Relaxed structures: TiTaV2O6

One point defect at a time was put into TiTaV2O6: Ta-on-V antisite (site 1 of 2); Ti-on-V antisite (site 2 of 2). The perfect cell has 40 atoms. Its lattice was held, and the atoms relaxed.

TiTaV2O6 (R3), spin-polarized, relaxed in r2SCAN+D3(BJ)-ATM:
{"group": "R3", "cell": {"a": 5.112, "c": 14.219}, "sites": [["O", "9b", 0.0088, 0.6483, 0.7653], ["O", "9b", 0.0143, 0.366, 0.2647], ["Ta", "3a", 0, 0, 0.503], ["Ti", "3a", 0, 0, 0.003], ["V", "3a", 0, 0, 0.1939], ["V", "3a", 0, 0, 0.6956]]}

A neutral Ta-on-V antisite (site 1 of 2) in TiTaV2O6 (R3), 40-atom cell, spin-polarized, relaxed in r2SCAN (doubtful):
{"group": "R3", "cell": {"a": 10.261, "c": 14.225}, "sites": [["O", "9b", 0.0093, 0.1699, 0.4326], ["O", "9b", 0.0142, 0.8415, 0.9297], ["O", "9b", 0.0148, 0.6728, 0.433], ["O", "9b", 0.0149, 0.3413, 0.9311], ["O", "9b", 0.1563, 0.1541, 0.6013], ["O", "9b", 0.1595, 0.6719, 0.9306], ["O", "9b", 0.1616, 0.0071, 0.097], ["O", "9b", 0.164, 0.4913, 0.4327], ["Ta", "3a", 0, 0, 0.5002], ["Ta", "3a", 0, 0, 0.6961], ["Ta", "9b", 0.1679, 0.8277, 0.8395], ["Ti", "3a", 0, 0, 0.0015], ["Ti", "9b", 0.0054, 0.502, 0.0041], ["V", "3a", 0, 0, 0.19], ["V", "9b", 0.0003, 0.4992, 0.1939], ["V", "9b", 0.001, 0.502, 0.6929]]}

A neutral Ta-on-V antisite (site 1 of 2) in TiTaV2O6 (R3), 40-atom cell, spin-polarized, relaxed in PBEsol:
{"group": "R3", "cell": {"a": 9.88, "c": 14.542}, "sites": [["O", "9b", 0.0013, 0.161, 0.0951], ["O", "9b", 0.0019, 0.6605, 0.0992], ["O", "9b", 0.002, 0.1697, 0.4324], ["O", "9b", 0.0061, 0.834, 0.9305], ["O", "9b", 0.0066, 0.3365, 0.9318], ["O", "9b", 0.1628, 0.1622, 0.6037], ["O", "9b", 0.1651, 0.4873, 0.4332], ["O", "9b", 0.1679, 0.1635, 0.2652], ["Ta", "3a", 0, 0, 0.5077], ["Ta", "3a", 0, 0, 0.6948], ["Ta", "9b", 0.1682, 0.8276, 0.8409], ["Ti", "3a", 0, 0, 0.0039], ["Ti", "9b", 0.0121, 0.5061, 0.0081], ["V", "3a", 0, 0, 0.1844], ["V", "9b", 0.0045, 0.5017, 0.19], ["V", "9b", 0.1666, 0.8327, 0.0206]]}

A neutral Ta-on-V antisite (site 1 of 2) in TiTaV2O6 (R3), 40-atom cell, spin-polarized, relaxed in r2SCAN+D3(BJ)-ATM (doubtful):
{"group": "R3", "cell": {"a": 10.224, "c": 14.219}, "sites": [["O", "9b", 0.009, 0.1699, 0.4324], ["O", "9b", 0.0136, 0.8413, 0.9296], ["O", "9b", 0.0142, 0.3413, 0.9312], ["O", "9b", 0.0143, 0.6728, 0.4328], ["O", "9b", 0.1568, 0.1546, 0.6013], ["O", "9b", 0.1599, 0.6715, 0.9308], ["O", "9b", 0.1614, 0.0066, 0.0969], ["O", "9b", 0.1638, 0.4909, 0.4328], ["Ta", "3a", 0, 0, 0.5005], ["Ta", "3a", 0, 0, 0.6962], ["Ta", "9b", 0.1679, 0.8277, 0.8396], ["Ti", "3a", 0, 0, 0.0017], ["Ti", "9b", 0.0053, 0.5021, 0.0043], ["V", "3a", 0, 0, 0.1899], ["V", "9b", 0.0006, 0.4994, 0.1937], ["V", "9b", 0.001, 0.5019, 0.6926]]}

A neutral Ti-on-V antisite (site 2 of 2) in TiTaV2O6 (R3), 40-atom cell, spin-polarized, relaxed in r2SCAN (doubtful):
{"group": "R3", "cell": {"a": 10.261, "c": 14.225}, "sites": [["O", "9b", 0.0116, 0.6698, 0.4322], ["O", "9b", 0.012, 0.1704, 0.4318], ["O", "9b", 0.0138, 0.8429, 0.9311], ["O", "9b", 0.0151, 0.3409, 0.9309], ["O", "9b", 0.1579, 0.4848, 0.4315], ["O", "9b", 0.1589, 0.0083, 0.1005], ["O", "9b", 0.1597, 0.1497, 0.5974], ["O", "9b", 0.1628, 0.6774, 0.9321], ["Ta", "3a", 0, 0, 0.5031], ["Ta", "9b", 0.0034, 0.501, 0.5033], ["Ti", "3a", 0, 0, 0.0025], ["Ti", "3a", 0, 0, 0.1978], ["Ti", "9b", 0.0014, 0.5, 0.0029], ["V", "3a", 0, 0, 0.6949], ["V", "9b", 0.0014, 0.5017, 0.1933], ["V", "9b", 0.0022, 0.5004, 0.6946]]}

A neutral Ti-on-V antisite (site 2 of 2) in TiTaV2O6 (R3), 40-atom cell, spin-polarized, relaxed in PBEsol:
{"group": "R3", "cell": {"a": 9.88, "c": 14.542}, "sites": [["O", "9b", 0.001, 0.3382, 0.6002], ["O", "9b", 0.0032, 0.8356, 0.934], ["O", "9b", 0.0068, 0.6715, 0.4306], ["O", "9b", 0.0074, 0.1748, 0.4305], ["O", "9b", 0.1596, 0.002, 0.1031], ["O", "9b", 0.1627, 0.1614, 0.5965], ["O", "9b", 0.1669, 0.6784, 0.9331], ["O", "9b", 0.1714, 0.0098, 0.7631], ["Ta", "3a", 0, 0, 0.5048], ["Ta", "9b", 0.0104, 0.5033, 0.5076], ["Ti", "3a", 0, 0, 0.0102], ["Ti", "3a", 0, 0, 0.196], ["Ti", "9b", 0.1672, 0.8322, 0.3391], ["V", "3a", 0, 0, 0.6848], ["V", "9b", 0.0041, 0.5011, 0.6903], ["V", "9b", 0.1663, 0.8316, 0.5211]]}

A neutral Ti-on-V antisite (site 2 of 2) in TiTaV2O6 (R3), 40-atom cell, spin-polarized, relaxed in r2SCAN+D3(BJ)-ATM (doubtful):
{"group": "R3", "cell": {"a": 10.224, "c": 14.219}, "sites": [["O", "9b", 0.0113, 0.6699, 0.432], ["O", "9b", 0.0118, 0.1707, 0.4317], ["O", "9b", 0.0131, 0.8426, 0.9313], ["O", "9b", 0.0145, 0.3407, 0.9308], ["O", "9b", 0.1587, 0.4852, 0.4314], ["O", "9b", 0.1589, 0.0079, 0.1006], ["O", "9b", 0.1601, 0.1503, 0.5974], ["O", "9b", 0.163, 0.6773, 0.9323], ["Ta", "3a", 0, 0, 0.5032], ["Ta", "9b", 0.0038, 0.5012, 0.5035], ["Ti", "3a", 0, 0, 0.0029], ["Ti", "3a", 0, 0, 0.1977], ["Ti", "9b", 0.0015, 0.5001, 0.003], ["V", "3a", 0, 0, 0.6945], ["V", "9b", 0.0014, 0.5018, 0.1931], ["V", "9b", 0.0023, 0.5004, 0.6944]]}
